Computed properties of V4FeO4 (I4/m)

This crystal was derived from V5S4 (I4/m) by replacing 20% of the V by Fe in an ordered pattern, then replacing S by O.

How was it computed?
The geometry is from r2SCAN (VASP, 520 eV cutoff) under symmetry constraints. Values from PBEsol (VASP) follow a separate relaxation.

Computing times, on virtual CPUs of a shared Intel Xeon server
Method | k-points | One run
r2SCAN (VASP) | 11×11×11 | not given
PBEsol (VASP) | 11×11×11 | not given
PBEsol+DMFT (w2dynamics) | 14×14×14 | 16 min on 8 CPUs
One run is the wall time to compute the 9-atom cell from scratch, at fixed geometry with those k-points, plus any analysis of its bands, orbitals and charges, which differs between methods. DMFT's k-points and times are for primitive cells, which can have fewer atoms, and one run covers its bands and all the iterations of its loop.

r2SCAN tends to overstate a metal's moments. The density of states is a broadened average over interpolated bands, and can be 20% or more from the value at the Fermi level itself. The spins were started parallel, and another order may lie lower.

Where are the atoms?
The crystal is tetragonal (I4/m). Its primitive cell in extended XYZ format, in Å:
9
Lattice="0 0 -2.7563 4.1026 -4.1026 -1.3782 -4.1026 -4.1026 1.3782" pbc="T T T"
O -1.928 -3.567 -1.378
O 1.928 -4.638 -1.378
O 0.535 -2.175 -2.756
O -0.535 -6.03 0
Fe 0 0 0
V -1.155 -1.696 -1.378
V 1.155 -6.509 -1.378
V 2.406 -2.948 -2.756
V -2.406 -5.257 0

What does the calculation predict?
Formation energy (eV/atom): r2SCAN gives −1.473
Spin moment per atom (μB): r2SCAN gives 0.26, PBEsol gives 0.17
Volume per atom (Å³): r2SCAN gives 10.31
Density of states at E_F (states/eV per atom): r2SCAN gives 0.27, PBEsol gives 0.50

It has no band gap in r2SCAN, and the states at the Fermi level are mainly V d. Dynamical mean-field theory (PBEsol+DMFT in w2dynamics; U = 7.2 eV and J = 0.82 eV on Fe d; U = 5.8 eV and J = 0.64 eV on V d; a static U of 8 eV on O p) describes the paramagnet at 600 K. Such results depend on U and J, and some true Mott insulators stay metals. The paramagnet is a metal whose carriers scatter off the localised d electrons of Fe, so no mass enhancement is given. It has unscreened d moments of up to 2.0 μB.